Relaxed structures: In3GaAl2N6

In In3GaAl2N6, one Al atom in 8 was replaced by Mg, Zn or Cd. All runs used one cell of 48 atoms, in which the atoms and the lattice relaxed.

In3GaAl2N6 (C2), relaxed in r2SCAN:
{"group": "C2", "cell": {"a": 10.41, "b": 4.692, "c": 6.68, "beta": 107.86}, "sites": [["Al", "4c", 0.1716, 0.831, 0.3459], ["Ga", "2b", 0, 0.3294, 0.5], ["In", "2a", 0, 0.3329, 0], ["In", "4c", 0.1632, 0.8315, 0.8192], ["N", "4c", 0.0187, 0.0775, 0.2773], ["N", "4c", 0.1677, 0.5596, 0.561], ["N", "4c", 0.1693, 0.6193, 0.1055]]}

In3GaAl2N6 (C2), relaxed in PBEsol:
{"group": "C2", "cell": {"a": 10.404, "b": 4.691, "c": 6.669, "beta": 107.88}, "sites": [["Al", "4c", 0.1715, 0.8312, 0.3457], ["Ga", "2b", 0, 0.3298, 0.5], ["In", "2a", 0, 0.3327, 0], ["In", "4c", 0.1633, 0.8316, 0.8193], ["N", "4c", 0.0183, 0.0779, 0.2768], ["N", "4c", 0.1674, 0.5597, 0.5612], ["N", "4c", 0.1691, 0.6183, 0.1047]]}

In3GaAl2N6 (C2), relaxed in r2SCAN+rVV10:
{"group": "C2", "cell": {"a": 10.384, "b": 4.682, "c": 6.667, "beta": 107.84}, "sites": [["Al", "4c", 0.1716, 0.8311, 0.3459], ["Ga", "2b", 0, 0.3296, 0.5], ["In", "2a", 0, 0.3327, 0], ["In", "4c", 0.1632, 0.8313, 0.8191], ["N", "4c", 0.0187, 0.0776, 0.2773], ["N", "4c", 0.1676, 0.5596, 0.5609], ["N", "4c", 0.1693, 0.6194, 0.1054]]}

Mg substituting for Al in In3GaAl2N6 (C2), 1 in 8, relaxed in r2SCAN:
48
Lattice="2.0671 4.7071 -6.3663 2.0686 -4.7075 -6.3661 -10.4521 0.0017 -0.0375" pbc="T T T"
In 2.059 -0.788 -11.594
N -6.691 0.359 -11.001
Al -5.232 -0.818 -10.581
Al -0.019 1.559 -10.529
N -3.703 0.172 -10.077
Ga -2.117 -0.821 -9.581
Ga 3.084 1.565 -9.557
N -5.727 -2.077 -9.193
N -0.498 0.271 -9.166
Al 0.989 -0.801 -8.579
Mg -4.241 1.565 -8.599
N -2.771 -1.998 -8.146
N 2.443 0.353 -8.147
N -2.674 2.813 -8.097
In -1.073 -3.15 -7.528
In -6.315 -0.805 -7.544
In -1.068 1.57 -7.525
N -4.712 -4.139 -7.06
N 0.519 -1.796 -7.044
N -4.74 0.464 -6.951
N 0.536 2.924 -7.044
In 2.061 -3.144 -6.359
In -3.152 -0.804 -6.367
In 2.069 1.565 -6.393
In -3.152 3.947 -6.367
N -6.835 2.89 -5.75
N -1.595 -4.129 -5.692
N -6.851 -1.806 -5.714
N -1.595 0.549 -5.713
In -5.245 -3.143 -5.23
In -0.005 -0.798 -5.219
In -5.237 1.56 -5.223
N -8.775 0.393 -4.664
N -3.544 -1.998 -4.595
N -3.515 2.7 -4.628
Al -7.334 -0.775 -4.197
Al -2.061 1.556 -4.186
N -0.616 -2.067 -3.58
N -5.828 0.282 -3.581
N -0.587 2.64 -3.588
Ga -4.177 -0.778 -3.187
Ga 1.033 1.557 -3.192
N -7.92 -1.989 -2.868
N -2.547 0.302 -2.815
Al -1.077 -0.785 -2.212
Al -6.306 1.563 -2.224
N 0.369 0.385 -1.766
In -8.381 -0.778 -1.183

Mg substituting for Al in In3GaAl2N6 (C2), 1 in 8, relaxed in PBEsol:
48
Lattice="2.0682 4.7055 -6.3555 2.0694 -4.706 -6.3555 -10.4478 0.0013 -0.0344" pbc="T T T"
In 2.06 -0.787 -11.575
N -6.69 0.361 -10.981
Al -5.229 -0.816 -10.561
Al -0.018 1.559 -10.512
N -3.697 0.174 -10.058
Ga -2.113 -0.819 -9.563
Ga 3.085 1.566 -9.54
N -5.726 -2.076 -9.173
N -0.498 0.271 -9.148
Al 0.991 -0.801 -8.562
Mg -4.235 1.564 -8.582
N -2.764 -1.995 -8.128
N 2.448 0.355 -8.13
N -2.668 2.812 -8.081
In -1.07 -3.148 -7.514
In -6.309 -0.805 -7.527
In -1.064 1.57 -7.511
N -4.708 -4.143 -7.042
N 0.52 -1.799 -7.026
N 0.538 2.919 -7.026
N -4.736 0.461 -6.934
In -3.15 -0.805 -6.356
In 2.071 1.563 -6.382
In -3.149 3.944 -6.356
In 2.062 -3.143 -6.347
N -1.593 -4.131 -5.687
N -6.846 -1.81 -5.706
N -1.593 0.544 -5.709
N -6.831 2.885 -5.742
In -5.242 -3.143 -5.221
In -0.005 -0.797 -5.211
In -5.234 1.56 -5.213
N -8.774 0.394 -4.656
N -3.545 -1.995 -4.59
N -3.516 2.702 -4.623
Al -7.329 -0.775 -4.189
Al -2.06 1.556 -4.181
N -0.613 -2.066 -3.575
N -5.822 0.281 -3.575
N -0.583 2.639 -3.583
Ga -4.175 -0.776 -3.182
Ga 1.033 1.558 -3.186
N -7.917 -1.988 -2.857
N -2.547 0.303 -2.808
Al -1.075 -0.784 -2.206
Al -6.301 1.563 -2.217
N 0.372 0.387 -1.759
In -8.376 -0.776 -1.177

Mg substituting for Al in In3GaAl2N6 (C2), 1 in 8, relaxed in r2SCAN+rVV10:
48
Lattice="2.0612 4.6965 -6.3539 2.0627 -4.6967 -6.3536 -10.4263 0.0016 -0.0386" pbc="T T T"
In 2.051 -0.787 -11.572
N -6.676 0.358 -10.981
Al -5.222 -0.815 -10.561
Al -0.021 1.556 -10.509
N -3.695 0.172 -10.056
Ga -2.112 -0.818 -9.561
Ga 3.075 1.562 -9.538
N -5.714 -2.072 -9.177
N -0.498 0.27 -9.149
Al 0.985 -0.8 -8.562
Mg -4.231 1.562 -8.584
N -2.765 -1.993 -8.131
N 2.435 0.353 -8.132
N -2.67 2.806 -8.082
In -1.071 -3.144 -7.514
In -6.3 -0.803 -7.531
In -1.067 1.565 -7.511
N -4.702 -4.128 -7.046
N 0.516 -1.791 -7.03
N 0.533 2.918 -7.03
N -4.728 0.465 -6.939
In -3.144 -0.804 -6.356
In 2.063 1.56 -6.381
In -3.147 3.937 -6.355
In 2.055 -3.138 -6.347
N -1.592 -4.119 -5.682
N -6.835 -1.8 -5.705
N -1.591 0.548 -5.703
N -6.819 2.885 -5.74
In -5.233 -3.135 -5.22
In -0.005 -0.798 -5.208
In -5.224 1.557 -5.213
N -8.753 0.393 -4.656
N -3.536 -1.992 -4.586
N -3.507 2.695 -4.619
Al -7.315 -0.773 -4.19
Al -2.057 1.553 -4.178
N -0.615 -2.063 -3.572
N -5.814 0.281 -3.575
N -0.586 2.633 -3.58
Ga -4.168 -0.775 -3.182
Ga 1.03 1.554 -3.185
N -7.899 -1.985 -2.864
N -2.541 0.301 -2.811
Al -1.075 -0.783 -2.208
Al -6.29 1.56 -2.22
N 0.368 0.384 -1.763
In -8.359 -0.777 -1.182

Mg substituting for Al in In3GaAl2N6 (C2), 1 in 8, relaxed in HSE06 (doubtful: a missing or small moment may come from starting with too little spin, or none):
48
Lattice="2.0685 4.7034 -6.3486 2.0671 -4.702 -6.348 -10.4408 -0.0016 -0.0337" pbc="T T T"
In 2.061 -0.785 -11.56
N -6.684 0.356 -10.974
Al -5.223 -0.818 -10.551
Al -0.015 1.558 -10.501
N -3.694 0.173 -10.052
Ga -2.111 -0.821 -9.551
Ga 3.084 1.562 -9.53
N -5.721 -2.073 -9.16
N -0.498 0.274 -9.134
Mg -4.232 1.565 -8.569
Al 0.991 -0.8 -8.55
N -2.763 -1.997 -8.114
N 2.446 0.355 -8.117
N -2.663 2.81 -8.068
In -1.069 -3.144 -7.504
In -6.304 -0.804 -7.518
In -1.062 1.571 -7.5
N -4.706 -4.145 -7.035
N 0.517 -1.798 -7.016
N 0.536 2.916 -7.018
N -4.734 0.457 -6.926
In 2.07 1.566 -6.375
In 2.06 -3.137 -6.339
In -3.148 -0.801 -6.346
In -3.142 3.944 -6.347
N -1.591 -4.131 -5.68
N -6.84 -1.813 -5.7
N -1.592 0.544 -5.701
N -6.822 2.88 -5.738
In -5.238 -3.14 -5.214
In -0.005 -0.794 -5.203
In -5.229 1.557 -5.208
N -8.768 0.391 -4.655
N -3.544 -1.998 -4.588
N -3.514 2.696 -4.622
Al -7.325 -0.777 -4.186
Al -2.057 1.554 -4.174
N -0.614 -2.061 -3.574
N -5.818 0.283 -3.574
N -0.583 2.64 -3.581
Ga -4.17 -0.779 -3.176
Ga 1.034 1.554 -3.183
N -7.915 -1.984 -2.854
N -2.545 0.305 -2.8
Al -1.076 -0.785 -2.2
Al -6.297 1.56 -2.214
N 0.372 0.386 -1.754
In -8.372 -0.777 -1.177

Zn substituting for Al in In3GaAl2N6 (C2), 1 in 8, relaxed in r2SCAN:
48
Lattice="2.0652 4.7017 -6.3605 2.0647 -4.7004 -6.3597 -10.4409 -0.0006 -0.0385" pbc="T T T"
In 2.052 -0.788 -11.582
N -6.688 0.359 -10.995
Al -5.239 -0.81 -10.563
Al -0.019 1.558 -10.522
N -3.711 0.188 -10.046
Ga -2.115 -0.814 -9.563
Ga 3.083 1.557 -9.547
N -5.722 -2.074 -9.184
N -0.499 0.273 -9.159
Al 0.987 -0.799 -8.568
Zn -4.236 1.568 -8.599
N -2.771 -1.993 -8.139
N 2.439 0.357 -8.135
N -2.696 2.786 -8.103
In -1.074 -3.145 -7.519
In -6.306 -0.797 -7.545
In -1.073 1.563 -7.518
N -4.708 -4.136 -7.052
N 0.517 -1.792 -7.036
N -4.728 0.488 -6.976
N 0.529 2.916 -7.037
In 2.062 -3.138 -6.356
In -3.149 -0.797 -6.368
In 2.067 1.565 -6.379
In -3.153 3.935 -6.366
N -1.6 -4.128 -5.69
N -6.837 -1.799 -5.714
N -1.597 0.551 -5.705
N -6.824 2.895 -5.738
In -5.242 -3.135 -5.218
In -0.005 -0.796 -5.213
In -5.23 1.562 -5.224
N -8.76 0.383 -4.654
N -3.54 -1.992 -4.597
N -3.517 2.702 -4.623
Al -7.313 -0.78 -4.195
Al -2.064 1.554 -4.178
N -0.612 -2.066 -3.576
N -5.818 0.282 -3.583
N -0.588 2.634 -3.581
Ga -4.179 -0.783 -3.191
Ga 1.032 1.551 -3.186
N -7.887 -2.008 -2.861
N -2.55 0.295 -2.809
Al -1.076 -0.788 -2.208
Al -6.299 1.561 -2.222
N 0.373 0.376 -1.765
In -8.364 -0.785 -1.182

Zn substituting for Al in In3GaAl2N6 (C2), 1 in 8, relaxed in PBEsol:
48
Lattice="2.0662 4.6994 -6.3493 2.0656 -4.6978 -6.3483 -10.4343 -0.0006 -0.0347" pbc="T T T"
In 2.054 -0.786 -11.561
N -6.685 0.363 -10.974
Al -5.232 -0.806 -10.54
Al -0.016 1.558 -10.505
N -3.705 0.197 -10.02
Ga -2.112 -0.81 -9.545
Ga 3.086 1.558 -9.528
N -5.718 -2.072 -9.162
N -0.498 0.274 -9.14
Al 0.991 -0.797 -8.551
Zn -4.229 1.567 -8.581
N -2.763 -1.988 -8.12
N 2.445 0.36 -8.116
N -2.695 2.779 -8.089
In -1.07 -3.142 -7.504
In -6.297 -0.796 -7.525
In -1.069 1.563 -7.504
N -4.702 -4.139 -7.033
N 0.519 -1.795 -7.018
N -4.72 0.492 -6.966
N 0.531 2.91 -7.018
In -3.148 -0.795 -6.357
In 2.068 1.563 -6.365
In -3.148 3.93 -6.356
In 2.063 -3.137 -6.344
N -1.597 -4.131 -5.685
N -6.83 -1.803 -5.705
N -1.595 0.547 -5.7
N -6.818 2.891 -5.727
In -5.236 -3.135 -5.208
In -0.006 -0.795 -5.204
In -5.226 1.561 -5.216
N -3.539 -1.989 -4.592
N -8.756 0.382 -4.642
N -3.518 2.704 -4.617
Al -7.305 -0.781 -4.184
Al -2.063 1.554 -4.171
N -0.606 -2.065 -3.57
N -5.809 0.282 -3.577
N -0.584 2.633 -3.576
Ga -4.176 -0.782 -3.184
Ga 1.033 1.552 -3.179
N -7.876 -2.012 -2.846
N -2.55 0.295 -2.801
Al -1.074 -0.788 -2.201
Al -6.293 1.561 -2.215
N 0.376 0.378 -1.757
In -8.357 -0.784 -1.175

Zn substituting for Al in In3GaAl2N6 (C2), 1 in 8, relaxed in r2SCAN+rVV10:
48
Lattice="2.0591 4.6907 -6.3479 2.0585 -4.6894 -6.3472 -10.4145 -0.0007 -0.04" pbc="T T T"
In 2.044 -0.787 -11.559
N -6.673 0.359 -10.975
Al -5.228 -0.807 -10.543
Al -0.021 1.555 -10.502
N -3.704 0.188 -10.025
Ga -2.111 -0.811 -9.544
Ga 3.074 1.553 -9.528
N -5.709 -2.07 -9.168
N -0.5 0.272 -9.142
Al 0.983 -0.797 -8.552
Zn -4.227 1.564 -8.584
N -2.766 -1.987 -8.124
N 2.432 0.357 -8.119
N -2.693 2.778 -8.089
In -1.072 -3.139 -7.505
In -6.291 -0.796 -7.532
In -1.072 1.559 -7.504
N -4.698 -4.125 -7.038
N 0.515 -1.788 -7.022
N -4.716 0.489 -6.965
N 0.526 2.91 -7.023
In -3.142 -0.796 -6.357
In 2.061 1.56 -6.367
In -3.147 3.924 -6.354
In 2.056 -3.132 -6.344
N -1.597 -4.118 -5.68
N -6.821 -1.793 -5.705
N -1.594 0.55 -5.695
N -6.808 2.889 -5.728
In -5.23 -3.127 -5.208
In -0.006 -0.795 -5.203
In -5.217 1.558 -5.215
N -3.532 -1.987 -4.588
N -8.738 0.383 -4.646
N -3.508 2.696 -4.614
Al -7.294 -0.777 -4.188
Al -2.059 1.55 -4.17
N -0.61 -2.062 -3.568
N -5.803 0.281 -3.576
N -0.587 2.627 -3.573
Ga -4.169 -0.78 -3.185
Ga 1.029 1.548 -3.179
N -7.866 -2.005 -2.858
N -2.544 0.293 -2.805
Al -1.074 -0.787 -2.203
Al -6.283 1.557 -2.219
N 0.372 0.375 -1.761
In -8.342 -0.784 -1.181

Cd substituting for Al in In3GaAl2N6 (C2), 1 in 8, relaxed in r2SCAN:
48
Lattice="2.0673 4.7255 -6.3828 2.0679 -4.7238 -6.3814 -10.4769 0.0006 -0.046" pbc="T T T"
In 2.053 -0.787 -11.628
N -6.716 0.358 -11.035
Al -5.269 -0.843 -10.634
Al -0.033 1.568 -10.547
N -3.688 0.09 -10.206
Ga -2.106 -0.849 -9.607
Ga 3.053 1.565 -9.592
N -5.749 -2.088 -9.227
N -0.506 0.269 -9.187
Al 0.983 -0.809 -8.603
Cd -4.251 1.577 -8.63
N -2.781 -2.01 -8.17
N 2.44 0.35 -8.176
N -2.581 2.906 -8.069
In -6.36 -0.834 -7.573
In -1.077 -3.164 -7.55
In -1.046 1.569 -7.532
N -4.73 -4.15 -7.085
N 0.512 -1.801 -7.063
N 0.548 2.946 -7.064
N -4.783 0.373 -6.877
In 2.047 -3.156 -6.371
In -3.138 -0.84 -6.367
In 2.072 1.57 -6.426
In -3.163 3.995 -6.353
N -6.856 2.888 -5.788
N -1.594 -4.126 -5.696
N -6.89 -1.82 -5.727
N -1.598 0.545 -5.733
In -5.266 -3.138 -5.259
In -0.004 -0.803 -5.232
In -5.256 1.575 -5.22
N -8.806 0.411 -4.702
N -3.516 2.7 -4.651
N -3.564 -2.015 -4.59
Al -7.366 -0.753 -4.232
Al -2.06 1.561 -4.209
N -0.636 -2.068 -3.59
N -5.852 0.28 -3.589
N -0.591 2.653 -3.606
Ga -4.177 -0.758 -3.206
Ga 1.028 1.565 -3.209
N -8.04 -1.926 -2.916
N -2.545 0.317 -2.832
Al -1.082 -0.78 -2.222
Al -6.321 1.568 -2.234
N 0.361 0.401 -1.774
In -8.415 -0.754 -1.181

Cd substituting for Al in In3GaAl2N6 (C2), 1 in 8, relaxed in PBEsol:
48
Lattice="2.0688 4.7214 -6.3713 2.0692 -4.7193 -6.3697 -10.4714 0.0004 -0.0418" pbc="T T T"
In 2.055 -0.785 -11.607
N -6.713 0.361 -11.013
Al -5.265 -0.838 -10.608
Al -0.03 1.567 -10.529
N -3.682 0.1 -10.178
Ga -2.102 -0.844 -9.588
Ga 3.056 1.565 -9.573
N -5.745 -2.085 -9.204
N -0.504 0.27 -9.168
Al 0.987 -0.808 -8.585
Cd -4.245 1.576 -8.612
N -2.773 -2.004 -8.15
N 2.446 0.352 -8.155
N -2.582 2.894 -8.058
In -6.352 -0.83 -7.553
In -1.074 -3.159 -7.534
In -1.042 1.567 -7.519
N -4.723 -4.153 -7.066
N 0.514 -1.803 -7.044
N 0.549 2.938 -7.044
N -4.776 0.381 -6.869
In 2.049 -3.153 -6.358
In -3.137 -0.836 -6.357
In 2.073 1.568 -6.41
In -3.159 3.987 -6.346
N -6.85 2.884 -5.775
N -1.591 -4.128 -5.691
N -6.882 -1.824 -5.718
N -1.596 0.541 -5.728
In -5.26 -3.137 -5.248
In -0.004 -0.801 -5.222
In -5.252 1.574 -5.211
N -8.803 0.409 -4.688
N -3.562 -2.01 -4.586
N -3.517 2.701 -4.645
Al -7.357 -0.756 -4.22
Al -2.059 1.561 -4.202
N -0.631 -2.066 -3.584
N -5.843 0.28 -3.582
N -0.587 2.651 -3.6
Ga -4.174 -0.757 -3.201
Ga 1.03 1.564 -3.201
N -8.028 -1.931 -2.899
N -2.546 0.316 -2.824
Al -1.08 -0.779 -2.215
Al -6.316 1.568 -2.227
N 0.364 0.403 -1.766
In -8.409 -0.755 -1.173

Cd substituting for Al in In3GaAl2N6 (C2), 1 in 8, relaxed in r2SCAN+rVV10:
48
Lattice="2.0606 4.7147 -6.3699 2.0611 -4.713 -6.3684 -10.4491 0.0006 -0.048" pbc="T T T"
In 2.044 -0.786 -11.605
N -6.7 0.357 -11.015
Al -5.258 -0.841 -10.614
Al -0.035 1.565 -10.525
N -3.68 0.09 -10.185
Ga -2.101 -0.846 -9.587
Ga 3.043 1.561 -9.573
N -5.735 -2.084 -9.211
N -0.507 0.268 -9.169
Al 0.979 -0.808 -8.586
Cd -4.241 1.573 -8.614
N -2.775 -2.005 -8.154
N 2.432 0.349 -8.16
N -2.577 2.9 -8.053
In -6.344 -0.832 -7.561
In -1.076 -3.159 -7.535
In -1.045 1.565 -7.518
N -4.719 -4.139 -7.071
N 0.509 -1.797 -7.049
N 0.545 2.94 -7.05
N -4.771 0.373 -6.865
In 2.04 -3.15 -6.358
In -3.13 -0.84 -6.354
In 2.066 1.566 -6.414
In -3.158 3.986 -6.34
N -6.839 2.882 -5.779
N -1.591 -4.115 -5.685
N -6.873 -1.814 -5.718
N -1.594 0.543 -5.722
In -5.254 -3.13 -5.248
In -0.004 -0.802 -5.22
In -5.242 1.572 -5.21
N -8.784 0.411 -4.694
N -3.556 -2.01 -4.58
N -3.507 2.695 -4.642
Al -7.347 -0.75 -4.226
Al -2.055 1.557 -4.201
N -0.634 -2.064 -3.582
N -5.837 0.279 -3.582
N -0.59 2.647 -3.598
Ga -4.168 -0.755 -3.201
Ga 1.025 1.562 -3.203
N -8.018 -1.922 -2.913
N -2.539 0.315 -2.828
Al -1.08 -0.778 -2.218
Al -6.305 1.565 -2.231
N 0.36 0.401 -1.771
In -8.392 -0.754 -1.181

Cd substituting for Al in In3GaAl2N6 (C2), 1 in 8, relaxed in HSE06 (doubtful: a missing or small moment may come from starting with too little spin, or none):
48
Lattice="2.0576 4.7224 -6.3628 2.0578 -4.7217 -6.3622 -10.4565 0.0002 -0.0555" pbc="T T T"
In 2.038 -0.785 -11.594
N -6.715 0.355 -11.022
Al -5.268 -0.847 -10.619
Al -0.041 1.566 -10.516
N -3.695 0.092 -10.18
Ga -2.111 -0.85 -9.578
Ga 3.04 1.563 -9.568
N -5.748 -2.086 -9.206
N -0.518 0.272 -9.153
Al 0.973 -0.807 -8.575
Cd -4.256 1.575 -8.607
N -2.78 -2.01 -8.138
N 2.434 0.35 -8.146
N -2.593 2.897 -8.039
In -6.354 -0.833 -7.563
In -1.079 -3.159 -7.527
In -1.053 1.573 -7.508
N -4.728 -4.156 -7.066
N 0.505 -1.805 -7.036
N 0.536 2.938 -7.038
N -4.778 0.361 -6.86
In 2.038 -3.151 -6.354
In 2.063 1.574 -6.409
In -3.137 -0.842 -6.345
In -3.157 3.996 -6.335
N -6.842 2.88 -5.79
N -1.593 -4.127 -5.684
N -6.875 -1.824 -5.724
N -1.601 0.538 -5.721
In -5.26 -3.138 -5.25
In -0.009 -0.798 -5.217
In -5.247 1.576 -5.213
N -8.796 0.412 -4.707
N -3.566 -2.018 -4.582
N -3.519 2.7 -4.646
Al -7.357 -0.748 -4.233
Al -2.062 1.56 -4.198
N -0.635 -2.063 -3.586
N -5.84 0.284 -3.59
N -0.593 2.654 -3.6
Ga -4.176 -0.761 -3.195
Ga 1.022 1.562 -3.202
N -8.022 -1.924 -2.919
N -2.547 0.318 -2.818
Al -1.083 -0.781 -2.213
Al -6.31 1.569 -2.231
N 0.362 0.401 -1.764
In -8.398 -0.751 -1.191
